Relaxed structures: In6N4PAs

Hydrostatic pressure was applied to In6N4PAs. The atoms and the lattice relaxed at each pressure.

In6N4PAs (P3m1), relaxed in OFR2 (VASP):
{"group": "P3m1", "cell": {"a": 3.727, "c": 18.776}, "sites": [["As", "1b", "1/3", "2/3", 0.4618], ["In", "1b", "1/3", "2/3", 0.3197], ["In", "1b", "1/3", "2/3", 0.6808], ["In", "1b", "1/3", "2/3", 0.9752], ["In", "1c", "2/3", "1/3", 0.1729], ["In", "1c", "2/3", "1/3", 0.5334], ["In", "1c", "2/3", "1/3", 0.8278], ["N", "1b", "1/3", "2/3", 0.7961], ["N", "1c", "2/3", "1/3", 0.2892], ["N", "1c", "2/3", "1/3", 0.6478], ["N", "1c", "2/3", "1/3", 0.9435], ["P", "1b", "1/3", "2/3", 0.1118]]}

In6N4PAs (P3m1), relaxed in HSE06 (VASP):
{"group": "P3m1", "cell": {"a": 3.729, "c": 18.773}, "sites": [["As", "1b", "1/3", "2/3", 0.4622], ["In", "1b", "1/3", "2/3", 0.3189], ["In", "1b", "1/3", "2/3", 0.6814], ["In", "1b", "1/3", "2/3", 0.9753], ["In", "1c", "2/3", "1/3", 0.1722], ["In", "1c", "2/3", "1/3", 0.5339], ["In", "1c", "2/3", "1/3", 0.8281], ["N", "1b", "1/3", "2/3", 0.7962], ["N", "1c", "2/3", "1/3", 0.2885], ["N", "1c", "2/3", "1/3", 0.6481], ["N", "1c", "2/3", "1/3", 0.9433], ["P", "1b", "1/3", "2/3", 0.1119]]}

In6N4PAs (P3m1), relaxed in vdW-DF-C09 (SIESTA):
{"group": "P3m1", "cell": {"a": 3.76, "c": 18.931}, "sites": [["As", "1b", "1/3", "2/3", 0.4619], ["In", "1b", "1/3", "2/3", 0.3196], ["In", "1b", "1/3", "2/3", 0.6811], ["In", "1b", "1/3", "2/3", 0.9748], ["In", "1c", "2/3", "1/3", 0.1726], ["In", "1c", "2/3", "1/3", 0.5338], ["In", "1c", "2/3", "1/3", 0.8277], ["N", "1b", "1/3", "2/3", 0.7964], ["N", "1c", "2/3", "1/3", 0.2889], ["N", "1c", "2/3", "1/3", 0.6484], ["N", "1c", "2/3", "1/3", 0.9433], ["P", "1b", "1/3", "2/3", 0.1114]]}

In6N4PAs (P3m1), at 2 GPa, relaxed in r2SCAN (VASP):
{"group": "P3m1", "cell": {"a": 3.715, "c": 18.686}, "sites": [["As", "1b", "1/3", "2/3", 0.4618], ["In", "1b", "1/3", "2/3", 0.3199], ["In", "1b", "1/3", "2/3", 0.6809], ["In", "1b", "1/3", "2/3", 0.9751], ["In", "1c", "2/3", "1/3", 0.1726], ["In", "1c", "2/3", "1/3", 0.5335], ["In", "1c", "2/3", "1/3", 0.8277], ["N", "1b", "1/3", "2/3", 0.7963], ["N", "1c", "2/3", "1/3", 0.289], ["N", "1c", "2/3", "1/3", 0.6481], ["N", "1c", "2/3", "1/3", 0.9435], ["P", "1b", "1/3", "2/3", 0.1116]]}

In6N4PAs (P3m1), at 2 GPa, relaxed in PBEsol (VASP):
{"group": "P3m1", "cell": {"a": 3.693, "c": 18.68}, "sites": [["As", "1b", "1/3", "2/3", 0.4613], ["In", "1b", "1/3", "2/3", 0.3195], ["In", "1b", "1/3", "2/3", 0.6812], ["In", "1b", "1/3", "2/3", 0.9749], ["In", "1c", "2/3", "1/3", 0.173], ["In", "1c", "2/3", "1/3", 0.5341], ["In", "1c", "2/3", "1/3", 0.8279], ["N", "1b", "1/3", "2/3", 0.7964], ["N", "1c", "2/3", "1/3", 0.2889], ["N", "1c", "2/3", "1/3", 0.6484], ["N", "1c", "2/3", "1/3", 0.9434], ["P", "1b", "1/3", "2/3", 0.111]]}

In6N4PAs (P3m1), at 2 GPa, relaxed in OFR2 (VASP):
{"group": "P3m1", "cell": {"a": 3.701, "c": 18.675}, "sites": [["As", "1b", "1/3", "2/3", 0.4614], ["In", "1b", "1/3", "2/3", 0.3199], ["In", "1b", "1/3", "2/3", 0.6808], ["In", "1b", "1/3", "2/3", 0.9752], ["In", "1c", "2/3", "1/3", 0.1731], ["In", "1c", "2/3", "1/3", 0.5335], ["In", "1c", "2/3", "1/3", 0.8277], ["N", "1b", "1/3", "2/3", 0.7961], ["N", "1c", "2/3", "1/3", 0.2894], ["N", "1c", "2/3", "1/3", 0.6479], ["N", "1c", "2/3", "1/3", 0.9435], ["P", "1b", "1/3", "2/3", 0.1115]]}

In6N4PAs (P3m1), at 2 GPa, relaxed in vdW-DF-C09 (SIESTA):
{"group": "P3m1", "cell": {"a": 3.73, "c": 18.818}, "sites": [["As", "1b", "1/3", "2/3", 0.4614], ["In", "1b", "1/3", "2/3", 0.3197], ["In", "1b", "1/3", "2/3", 0.6811], ["In", "1b", "1/3", "2/3", 0.9748], ["In", "1c", "2/3", "1/3", 0.1728], ["In", "1c", "2/3", "1/3", 0.5338], ["In", "1c", "2/3", "1/3", 0.8277], ["N", "1b", "1/3", "2/3", 0.7965], ["N", "1c", "2/3", "1/3", 0.2892], ["N", "1c", "2/3", "1/3", 0.6485], ["N", "1c", "2/3", "1/3", 0.9435], ["P", "1b", "1/3", "2/3", 0.1111]]}

In6N4PAs (P3m1), at 4 GPa, relaxed in r2SCAN (VASP):
{"group": "P3m1", "cell": {"a": 3.692, "c": 18.582}, "sites": [["As", "1b", "1/3", "2/3", 0.4615], ["In", "1b", "1/3", "2/3", 0.3201], ["In", "1b", "1/3", "2/3", 0.6808], ["In", "1b", "1/3", "2/3", 0.9751], ["In", "1c", "2/3", "1/3", 0.1727], ["In", "1c", "2/3", "1/3", 0.5334], ["In", "1c", "2/3", "1/3", 0.8276], ["N", "1b", "1/3", "2/3", 0.7964], ["N", "1c", "2/3", "1/3", 0.2892], ["N", "1c", "2/3", "1/3", 0.6482], ["N", "1c", "2/3", "1/3", 0.9436], ["P", "1b", "1/3", "2/3", 0.1113]]}

In6N4PAs (P3m1), at 4 GPa, relaxed in PBEsol (VASP):
{"group": "P3m1", "cell": {"a": 3.669, "c": 18.584}, "sites": [["As", "1b", "1/3", "2/3", 0.4609], ["In", "1b", "1/3", "2/3", 0.3196], ["In", "1b", "1/3", "2/3", 0.6812], ["In", "1b", "1/3", "2/3", 0.9749], ["In", "1c", "2/3", "1/3", 0.1732], ["In", "1c", "2/3", "1/3", 0.5342], ["In", "1c", "2/3", "1/3", 0.8278], ["N", "1b", "1/3", "2/3", 0.7964], ["N", "1c", "2/3", "1/3", 0.2891], ["N", "1c", "2/3", "1/3", 0.6484], ["N", "1c", "2/3", "1/3", 0.9435], ["P", "1b", "1/3", "2/3", 0.1107]]}

In6N4PAs (P3m1), at 4 GPa, relaxed in OFR2 (VASP):
{"group": "P3m1", "cell": {"a": 3.678, "c": 18.578}, "sites": [["As", "1b", "1/3", "2/3", 0.461], ["In", "1b", "1/3", "2/3", 0.32], ["In", "1b", "1/3", "2/3", 0.6807], ["In", "1b", "1/3", "2/3", 0.9752], ["In", "1c", "2/3", "1/3", 0.1733], ["In", "1c", "2/3", "1/3", 0.5335], ["In", "1c", "2/3", "1/3", 0.8277], ["N", "1b", "1/3", "2/3", 0.7962], ["N", "1c", "2/3", "1/3", 0.2896], ["N", "1c", "2/3", "1/3", 0.648], ["N", "1c", "2/3", "1/3", 0.9436], ["P", "1b", "1/3", "2/3", 0.1112]]}

In6N4PAs (P3m1), at 4 GPa, relaxed in HSE06 (VASP):
{"group": "P3m1", "cell": {"a": 3.679, "c": 18.574}, "sites": [["As", "1b", "1/3", "2/3", 0.4613], ["In", "1b", "1/3", "2/3", 0.3194], ["In", "1b", "1/3", "2/3", 0.6812], ["In", "1b", "1/3", "2/3", 0.9753], ["In", "1c", "2/3", "1/3", 0.1727], ["In", "1c", "2/3", "1/3", 0.5339], ["In", "1c", "2/3", "1/3", 0.828], ["N", "1b", "1/3", "2/3", 0.7963], ["N", "1c", "2/3", "1/3", 0.289], ["N", "1c", "2/3", "1/3", 0.6482], ["N", "1c", "2/3", "1/3", 0.9435], ["P", "1b", "1/3", "2/3", 0.1113]]}

In6N4PAs (P3m1), at 4 GPa, relaxed in vdW-DF-C09 (SIESTA):
{"group": "P3m1", "cell": {"a": 3.705, "c": 18.712}, "sites": [["As", "1b", "1/3", "2/3", 0.461], ["In", "1b", "1/3", "2/3", 0.3197], ["In", "1b", "1/3", "2/3", 0.6811], ["In", "1b", "1/3", "2/3", 0.9748], ["In", "1c", "2/3", "1/3", 0.173], ["In", "1c", "2/3", "1/3", 0.5339], ["In", "1c", "2/3", "1/3", 0.8277], ["N", "1b", "1/3", "2/3", 0.7966], ["N", "1c", "2/3", "1/3", 0.2894], ["N", "1c", "2/3", "1/3", 0.6486], ["N", "1c", "2/3", "1/3", 0.9436], ["P", "1b", "1/3", "2/3", 0.1107]]}

In6N4PAs (P3m1), at 6 GPa, relaxed in r2SCAN (VASP):
{"group": "P3m1", "cell": {"a": 3.671, "c": 18.488}, "sites": [["As", "1b", "1/3", "2/3", 0.4612], ["In", "1b", "1/3", "2/3", 0.3203], ["In", "1b", "1/3", "2/3", 0.6807], ["In", "1b", "1/3", "2/3", 0.9751], ["In", "1c", "2/3", "1/3", 0.1729], ["In", "1c", "2/3", "1/3", 0.5334], ["In", "1c", "2/3", "1/3", 0.8276], ["N", "1b", "1/3", "2/3", 0.7965], ["N", "1c", "2/3", "1/3", 0.2893], ["N", "1c", "2/3", "1/3", 0.6483], ["N", "1c", "2/3", "1/3", 0.9436], ["P", "1b", "1/3", "2/3", 0.111]]}

In6N4PAs (P3m1), at 6 GPa, relaxed in PBEsol (VASP):
{"group": "P3m1", "cell": {"a": 3.646, "c": 18.499}, "sites": [["As", "1b", "1/3", "2/3", 0.4605], ["In", "1b", "1/3", "2/3", 0.3198], ["In", "1b", "1/3", "2/3", 0.6812], ["In", "1b", "1/3", "2/3", 0.975], ["In", "1c", "2/3", "1/3", 0.1733], ["In", "1c", "2/3", "1/3", 0.5342], ["In", "1c", "2/3", "1/3", 0.8278], ["N", "1b", "1/3", "2/3", 0.7965], ["N", "1c", "2/3", "1/3", 0.2893], ["N", "1c", "2/3", "1/3", 0.6485], ["N", "1c", "2/3", "1/3", 0.9436], ["P", "1b", "1/3", "2/3", 0.1104]]}

In6N4PAs (P3m1), at 6 GPa, relaxed in OFR2 (VASP):
{"group": "P3m1", "cell": {"a": 3.657, "c": 18.493}, "sites": [["As", "1b", "1/3", "2/3", 0.4607], ["In", "1b", "1/3", "2/3", 0.3201], ["In", "1b", "1/3", "2/3", 0.6807], ["In", "1b", "1/3", "2/3", 0.9752], ["In", "1c", "2/3", "1/3", 0.1734], ["In", "1c", "2/3", "1/3", 0.5335], ["In", "1c", "2/3", "1/3", 0.8277], ["N", "1b", "1/3", "2/3", 0.7963], ["N", "1c", "2/3", "1/3", 0.2897], ["N", "1c", "2/3", "1/3", 0.6481], ["N", "1c", "2/3", "1/3", 0.9437], ["P", "1b", "1/3", "2/3", 0.1109]]}

In6N4PAs (P3m1), at 6 GPa, relaxed in vdW-DF-C09 (SIESTA):
{"group": "P3m1", "cell": {"a": 3.681, "c": 18.615}, "sites": [["As", "1b", "1/3", "2/3", 0.4606], ["In", "1b", "1/3", "2/3", 0.3198], ["In", "1b", "1/3", "2/3", 0.6811], ["In", "1b", "1/3", "2/3", 0.9748], ["In", "1c", "2/3", "1/3", 0.1731], ["In", "1c", "2/3", "1/3", 0.5339], ["In", "1c", "2/3", "1/3", 0.8277], ["N", "1b", "1/3", "2/3", 0.7967], ["N", "1c", "2/3", "1/3", 0.2895], ["N", "1c", "2/3", "1/3", 0.6487], ["N", "1c", "2/3", "1/3", 0.9437], ["P", "1b", "1/3", "2/3", 0.1104]]}
